Relaxed structures: VW

In VW, every V atom was replaced by Ti, Zr or Hf. Each began in the structure of VW, and the atoms and the lattice relaxed within its symmetry.

VW (Fd-3m), relaxed in OFR2 (VASP):
{"group": "Fd-3m", "origin": 2, "cell": {"a": 6.135}, "sites": [["V", "8b", 0.125, 0.125, 0.625], ["W", "8a", 0.125, 0.125, 0.125]]}

VW (Fd-3m), relaxed in HISS+SOC (our DFT code):
{"group": "Fd-3m", "origin": 2, "cell": {"a": 6.129}, "sites": [["V", "8a", 0.125, 0.125, 0.125], ["W", "8b", 0.125, 0.125, 0.625]]}

TiW (Fd-3m), relaxed in OFR2 (VASP):
{"group": "Fd-3m", "origin": 2, "cell": {"a": 6.33}, "sites": [["Ti", "8b", 0.125, 0.125, 0.625], ["W", "8a", 0.125, 0.125, 0.125]]}

TiW (Fd-3m), relaxed in HSE06 (our DFT code):
{"group": "Fd-3m", "origin": 2, "cell": {"a": 6.353}, "sites": [["Ti", "8b", 0.125, 0.125, 0.625], ["W", "8a", 0.125, 0.125, 0.125]]}

ZrW (Fd-3m), relaxed in r2SCAN (our DFT code):
{"group": "Fd-3m", "origin": 2, "cell": {"a": 6.653}, "sites": [["W", "8a", 0.125, 0.125, 0.125], ["Zr", "8b", 0.125, 0.125, 0.625]]}

ZrW (Fd-3m), relaxed in PBEsol (our DFT code):
{"group": "Fd-3m", "origin": 2, "cell": {"a": 6.594}, "sites": [["W", "8a", 0.125, 0.125, 0.125], ["Zr", "8b", 0.125, 0.125, 0.625]]}

ZrW (Fd-3m), relaxed in LDA (VASP):
{"group": "Fd-3m", "origin": 2, "cell": {"a": 6.552}, "sites": [["W", "8a", 0.125, 0.125, 0.125], ["Zr", "8b", 0.125, 0.125, 0.625]]}

ZrW (Fd-3m), relaxed in OFR2 (VASP):
{"group": "Fd-3m", "origin": 2, "cell": {"a": 6.616}, "sites": [["W", "8a", 0.125, 0.125, 0.125], ["Zr", "8b", 0.125, 0.125, 0.625]]}

ZrW (Fd-3m), relaxed in r2SCAN+SOC (our DFT code):
{"group": "Fd-3m", "origin": 2, "cell": {"a": 6.655}, "sites": [["W", "8a", 0.125, 0.125, 0.125], ["Zr", "8b", 0.125, 0.125, 0.625]]}

ZrW (Fd-3m), relaxed in HSE06 (our DFT code):
{"group": "Fd-3m", "origin": 2, "cell": {"a": 6.647}, "sites": [["W", "8a", 0.125, 0.125, 0.125], ["Zr", "8b", 0.125, 0.125, 0.625]]}

HfW (Fd-3m), relaxed in r2SCAN (our DFT code):
{"group": "Fd-3m", "origin": 2, "cell": {"a": 6.62}, "sites": [["Hf", "8b", 0.125, 0.125, 0.625], ["W", "8a", 0.125, 0.125, 0.125]]}

HfW (Fd-3m), relaxed in LDA (VASP):
{"group": "Fd-3m", "origin": 2, "cell": {"a": 6.517}, "sites": [["Hf", "8b", 0.125, 0.125, 0.625], ["W", "8a", 0.125, 0.125, 0.125]]}

HfW (Fd-3m), relaxed in OFR2 (VASP):
{"group": "Fd-3m", "origin": 2, "cell": {"a": 6.58}, "sites": [["Hf", "8a", 0.125, 0.125, 0.125], ["W", "8b", 0.125, 0.125, 0.625]]}

HfW (Fd-3m), relaxed in r2SCAN+SOC (our DFT code):
{"group": "Fd-3m", "origin": 2, "cell": {"a": 6.62}, "sites": [["Hf", "8b", 0.125, 0.125, 0.625], ["W", "8a", 0.125, 0.125, 0.125]]}

HfW (Fd-3m), relaxed in HISS+SOC (our DFT code):
{"group": "Fd-3m", "origin": 2, "cell": {"a": 6.637}, "sites": [["Hf", "8b", 0.125, 0.125, 0.625], ["W", "8a", 0.125, 0.125, 0.125]]}

HfW (Fd-3m), relaxed in HSE06 (our DFT code):
{"group": "Fd-3m", "origin": 2, "cell": {"a": 6.633}, "sites": [["Hf", "8b", 0.125, 0.125, 0.625], ["W", "8a", 0.125, 0.125, 0.125]]}

TiW (Fd-3m), held on the lattice of VW, relaxed in r2SCAN (our DFT code):
{"group": "Fd-3m", "origin": 2, "cell": {"a": 6.155}, "sites": [["Ti", "8b", 0.125, 0.125, 0.625], ["W", "8a", 0.125, 0.125, 0.125]]}

TiW (Fd-3m), held on the lattice of VW, relaxed in PBEsol (our DFT code):
{"group": "Fd-3m", "origin": 2, "cell": {"a": 6.121}, "sites": [["Ti", "8a", 0.125, 0.125, 0.125], ["W", "8b", 0.125, 0.125, 0.625]]}

TiW (Fd-3m), held on the lattice of VW, relaxed in LDA (VASP):
{"group": "Fd-3m", "origin": 2, "cell": {"a": 6.083}, "sites": [["Ti", "8b", 0.125, 0.125, 0.625], ["W", "8a", 0.125, 0.125, 0.125]]}

TiW (Fd-3m), held on the lattice of VW, relaxed in OFR2 (VASP):
{"group": "Fd-3m", "origin": 2, "cell": {"a": 6.135}, "sites": [["Ti", "8a", 0.125, 0.125, 0.125], ["W", "8b", 0.125, 0.125, 0.625]]}

TiW (Fd-3m), held on the lattice of VW, relaxed in r2SCAN+SOC (our DFT code):
{"group": "Fd-3m", "origin": 2, "cell": {"a": 6.155}, "sites": [["Ti", "8b", 0.125, 0.125, 0.625], ["W", "8a", 0.125, 0.125, 0.125]]}

TiW (Fd-3m), held on the lattice of VW, relaxed in HSE06 (our DFT code):
{"group": "Fd-3m", "origin": 2, "cell": {"a": 6.137}, "sites": [["Ti", "8b", 0.125, 0.125, 0.625], ["W", "8a", 0.125, 0.125, 0.125]]}
